Crystal record: YScInN3 (P2/m)

The starting structure is that of ScN (Fm-3m), with 1/3 of the Sc replaced by In and 1/3 of the Sc replaced by Y in one ordered arrangement.

How was it computed?
The geometry is from PBEsol (VASP, 520 eV cutoff) under symmetry constraints. Single-point runs followed with the hybrid r2SCAN0 (VASP). Values from the machine-learned potential MACE-MPA-0 follow a separate relaxation.

Computing times, on virtual CPUs of a shared Intel Xeon server
Method | k-points | One run
PBEsol (VASP) | 5×8×4 | 3.3 min on 2 CPUs
revTPSS (VASP) | 5×8×4 | 4.7 min on 4 CPUs
r2SCAN0 (VASP) | 3×5×2 | 6.9 min on 12 CPUs
MACE-MPA-0 | n/a | under 1 s on 1 CPU
One run is the wall time to compute the 12-atom cell from scratch, at fixed geometry with those k-points, plus any analysis of its bands, orbitals and charges, which differs between methods.

Where are the atoms?
{"space_group": "P2/m (No. 10)", "abc_angstrom": [5.758, 3.327, 7.963], "angles": [90, 90.04, 90], "sites": [["N", "2m", 0.3435, 0, 0.1669], ["N", "2n", 0.824, 0.5, 0.1713], ["N", "1c", 0, 0, 0.5], ["N", "1h", 0.5, 0.5, 0.5], ["Sc", "2m", 0.6651, 0, 0.3311], ["Y", "2n", 0.1679, 0.5, 0.3286], ["In", "1a", 0, 0, 0], ["In", "1e", 0.5, 0.5, 0]]}

What does the calculation predict?
Band gap (eV): PBEsol gives 1.03, r2SCAN0 gives 3.19
Formation energy (eV/atom): PBEsol gives −1.232, MACE-MPA-0 gives −1.093
Volume per atom (Å³): PBEsol gives 12.71, MACE-MPA-0 gives 13.16
Bulk modulus (GPa): PBEsol gives 184, MACE-MPA-0 gives 166
Shear modulus (GPa): PBEsol gives 108, MACE-MPA-0 gives 100

In PBEsol the gap is indirect; the valence edge is mainly N p; the conduction edge is mainly Sc d and Y d.

What is known of its stability?
At 0 K, PBEsol finds no imaginary vibration at the zone centre.